Crystal record: LiEuGdTe3 (Pnma)

The starting structure is that of SrGdCuS3 (Pnma), with Sr replaced by Eu, S replaced by Te, and Cu replaced by Li.

Method
VASP relaxed the atoms and the lattice in PBE+U, with PBE PAW potentials (Li_sv, Te, Eu, Gd), a 520 eV cutoff, Gaussian smearing of 0.05 eV, U = 6 eV on Eu f, U = 6 eV on Gd f and 2×5×2 k-points along the computed cell's own vectors. The spins are collinear and spin–orbit coupling is left out, so no moment has an orbital part. An atom's moment is the part within a sphere round it, so the atoms' moments needn't add up to the cell's. In a test, a search of spin orders like the one below ended with antiparallel spins for three in four known antiferromagnets, and with parallel ones for seven in eight ferromagnets.

Computing times, on virtual CPUs of a shared Intel Xeon server
Method | k-points | Work | Runs | Total CPU time
PBE+U (VASP) | 2×5×2 | 1 cell of 24 atoms, relaxed | 6 | 24 h
A total includes any relaxation, mostly from another method's geometry, and further runs for band edges, spin states, other properties or references, whose cells and meshes can differ.

The PBE+U formation energy is against the pure elements, each relaxed by the same method. It includes the fitted corrections of Wang et al. (2021) that the Materials Project uses: −0.422 eV for each Te. In a test on known compounds, such values lay typically 0.05 eV per atom from measured enthalpies, and over 0.18 in one case of ten. It doesn't show whether the crystal is stable against other compounds.

Structure
The crystal is orthorhombic, Pnma (No. 62), with a = 11.614 Å, b = 4.458 Å, c = 14.577 Å. These and the sites are of the conventional cell, and the computed one has 24 atoms.

Element | Site | Position | Spin moment in PBE+U (μB)
Li | 4c | 0.2289, 1/4, 0.2705 | 0.00
Te | 4c | 0.0428, 1/4, 0.3861 | 0.01
Te | 4c | 0.2303, 3/4, 0.1630 | 0.01
Te | 4c | 0.4067, 1/4, 0.3936 | 0.02
Eu | 4c | 0.2207, 3/4, 0.4950 | 6.75
Gd | 4c | 0.0246, 1/4, 0.7568 | −6.89

Results
Net spin moment of the 24-atom cell: PBE+U gives 0.00 μB
Formation energy: PBE+U gives −1.622 eV/atom
Volume: PBE+U gives 31.45 Å³ per atom

In PBE+U the state given has antiparallel spins that cancel, and a gap at the computed k-points. Its spins started with sizes of 7 μB on Eu and 7 μB on Gd. The crystal was first relaxed from a start with parallel spins, and two other patterns of signs were then tried at that geometry. The lower lay 2 meV per atom of Eu or Gd below the first state, so it was relaxed in its turn and is the one given. The first had parallel spins, with a net moment of 56.00 μB for this cell. So small a difference leaves the true order open. The relaxation kept the symmetry of the atoms and their starting spins. Any distortions of under 0.02 Å were then averaged out.